Relaxed structures: Pt2In3Al

Films of Pt2In3Al with (010) faces were cut to different thicknesses. Each has the bulk's composition, and bare surfaces. The in-plane lattice was held at the bulk's, and all atoms relaxed.

The (010) surface of Pt2In3Al (Cmmm), 6.3 Å film, relaxed in PBEsol (VASP):
12
Lattice="4.4263 0 0 0 8.8576 0 0 0 19.1038" pbc="T T F"
Pt 2.213 0 6.869
In 2.213 2.371 7.916
In 2.213 6.487 7.916
In 0 4.429 7.954
Al 0 0 8.112
Pt 0 2.09 9.552
Pt 0 6.768 9.552
Al 0 0 10.992
In 0 4.429 11.15
In 2.213 2.371 11.187
In 2.213 6.487 11.187
Pt 2.213 0 12.235

The (010) surface of Pt2In3Al (Cmmm), 12.5 Å film, relaxed in PBEsol (VASP):
24
Lattice="4.4263 0 0 0 8.8576 0 0 0 25.3738" pbc="T T F"
Pt 2.213 0 6.857
In 2.213 2.38 7.898
In 2.213 6.477 7.898
In 0 4.429 8.035
Al 0 0 8.093
Pt 0 2.073 9.559
Pt 0 6.784 9.559
Al 0 0 11.063
In 2.213 2.237 11.11
In 2.213 6.62 11.11
In 0 4.429 11.186
Pt 2.213 0 12.541
Pt 2.213 4.429 12.833
In 0 0 14.188
In 2.213 2.192 14.264
Al 0 4.429 14.311
In 2.213 6.666 14.264
Pt 0 2.356 15.815
Pt 0 6.502 15.815
In 0 0 17.339
Al 0 4.429 17.28
In 2.213 2.048 17.476
In 2.213 6.809 17.476
Pt 2.213 4.429 18.517

The (010) surface of Pt2In3Al (Cmmm), 18.8 Å film, relaxed in PBEsol (VASP):
36
Lattice="4.4263 0 0 0 8.8576 0 0 0 31.6438" pbc="T T F"
Pt 2.213 0 6.841
In 2.213 2.371 7.896
In 2.213 6.486 7.896
In 0 4.429 8.043
Al 0 0 8.093
Pt 0 2.074 9.552
Pt 0 6.783 9.552
Al 0 0 11.064
In 2.213 2.226 11.103
In 2.213 6.632 11.103
In 0 4.429 11.158
Pt 2.213 0 12.565
Pt 2.213 4.429 12.81
In 0 0 14.227
In 2.213 2.195 14.241
In 2.213 6.663 14.241
Al 0 4.429 14.281
Pt 0 2.371 15.822
Pt 0 6.487 15.822
In 0 0 17.417
In 2.213 2.195 17.403
Al 0 4.429 17.363
In 2.213 6.663 17.403
Pt 2.213 4.429 18.834
Pt 2.213 0 19.079
In 2.213 2.226 20.541
In 0 4.429 20.486
In 2.213 6.632 20.541
Al 0 0 20.58
Pt 0 2.074 22.092
Pt 0 6.783 22.092
Al 0 0 23.551
In 0 4.429 23.601
In 2.213 2.371 23.748
In 2.213 6.486 23.748
Pt 2.213 0 24.803
